Computed properties of In4AlGa3N2As6 (Cm)

This crystal was built from In2Al2NP3 (Pmm2; itself made from InP by substitution) by replacing P by As, then replacing 75% of the Al by Ga in an ordered pattern.

Structure relaxed by r2SCAN in the program VASP. Relaxed separately: PBEsol (VASP) and the machine-learned potential PET-OMat-S.

Computing times, on virtual CPUs of a shared Intel Xeon server
Method | k-points | One run
r2SCAN (VASP) | 5×5×4 | 3.6 min on 16 CPUs
PBEsol (VASP) | 5×5×4 | 4.3 min on 8 CPUs
HSE06 (VASP) | 6×6×4 | 2.1 h on 16 CPUs
PET-OMat-S | n/a | under 1 s on 1 CPU
One run is the wall time to compute the 16-atom cell from scratch, at fixed geometry with those k-points, plus any analysis of its bands, orbitals and charges, which differs between methods. HSE06 (VASP) takes its exact exchange from every second k-point along each axis.

The density of states is a broadened average over interpolated bands, and can be 20% or more from the value at the Fermi level itself.

The crystal is monoclinic (Cm). Its primitive cell in POSCAR format:
In4AlGa3N2As6
1.0
-5.5395 -3.9827 -0.0058
-5.5395 3.9827 -0.0058
-0.0082 0 -7.9311
N Ga Al As In
2 3 1 6 4
Direct
0.3883 0.8883 0.9992
0.89 0.39 0.9964
0.4876 0.9876 0.2086
0.9878 0.4878 0.2088
0.4896 0.9896 0.7904
0.984 0.484 0.7958
0.864 0.8646 0.2277
0.3646 0.364 0.2277
0.8655 0.8605 0.7728
0.3605 0.3655 0.7728
0.3861 0.8861 0.4997
0.887 0.387 0.5014
0.0361 0.034 0.9989
0.534 0.5361 0.9989
0.9872 0.9879 0.5005
0.4879 0.4872 0.5005

Property | r2SCAN | PBEsol | PET-OMat-S
Formation energy (eV/atom) | −0.317 | −0.180 | −0.188
Volume per atom (Å³) | 21.87 | 21.72 | 22.67
Bulk modulus (GPa) | n/a | n/a | 65
Density of states within 0.4 eV of E_F (states/eV per atom) | 0.05 | 0.07 | n/a

It has no band gap in r2SCAN, and the states at the Fermi level are mainly As p. It has none in HSE06 either.

At 0 K, PET-OMat-S finds no imaginary vibration in a supercell of 64 atoms.